Relaxed structures: WMo2AlN4

Biaxial strain was applied to WMo2AlN4 in the (001) plane. Positive strain is tensile. Indices refer to the conventional cell of the ordered crystal (Cm). The atoms and the rest of the lattice relaxed, so that the only stress is the imposed one.

WMo2AlN4 (Cm), +0.75% biaxial strain in the (001) plane, relaxed in PBE:
{"group": "Cm", "cell": {"a": 12.418, "b": 3.109, "c": 5.826, "beta": 115.87}, "sites": [["Al", "2a", 0.185, 0.5, 0.0142], ["Mo", "2a", 0.2436, 0, 0.5878], ["Mo", "2a", 0.4187, 0.5, 0.6029], ["N", "2a", 0.0181, 0.5, 0.8543], ["N", "2a", 0.2365, 0.5, 0.3664], ["N", "2a", 0.2487, 0, 0.945], ["N", "2a", 0.4718, 0.5, 0.3133], ["W", "2a", 0.4275, 0, 0.066]]}

WMo2AlN4 (Cm), +1.5% biaxial strain in the (001) plane, relaxed in PBE:
{"group": "Cm", "cell": {"a": 12.511, "b": 3.132, "c": 5.802, "beta": 115.94}, "sites": [["Al", "2a", 0.1845, 0.5, 0.0123], ["Mo", "2a", 0.2453, 0, 0.5877], ["Mo", "2a", 0.419, 0.5, 0.604], ["N", "2a", 0.0181, 0.5, 0.8564], ["N", "2a", 0.238, 0.5, 0.3675], ["N", "2a", 0.248, 0, 0.9442], ["N", "2a", 0.4705, 0.5, 0.3114], ["W", "2a", 0.4267, 0, 0.0665]]}

WMo2AlN4 (Cm), +2.25% biaxial strain in the (001) plane, relaxed in PBE:
{"group": "Cm", "cell": {"a": 12.603, "b": 3.156, "c": 5.777, "beta": 116.02}, "sites": [["Al", "2a", 0.3162, 0, 0.9896], ["Mo", "2a", 0.0807, 0, 0.3948], ["Mo", "2a", 0.253, 0.5, 0.4125], ["N", "2a", 0.0308, 0, 0.6905], ["N", "2a", 0.2528, 0.5, 0.0569], ["N", "2a", 0.2604, 0, 0.6314], ["N", "2a", 0.4821, 0, 0.1413], ["W", "2a", 0.0743, 0.5, 0.9329]]}

WMo2AlN4 (Cm), +2.25% biaxial strain in the (001) plane, other dimensions held, relaxed in PBE:
{"group": "Cm", "cell": {"a": 12.605, "b": 3.156, "c": 5.878, "beta": 116.37}, "sites": [["Al", "2a", 0.3148, 0, 0.9854], ["Mo", "2a", 0.0799, 0, 0.3951], ["Mo", "2a", 0.2514, 0.5, 0.4087], ["N", "2a", 0.0349, 0, 0.6974], ["N", "2a", 0.2528, 0.5, 0.0581], ["N", "2a", 0.2604, 0, 0.631], ["N", "2a", 0.4822, 0, 0.1408], ["W", "2a", 0.0738, 0.5, 0.9336]]}
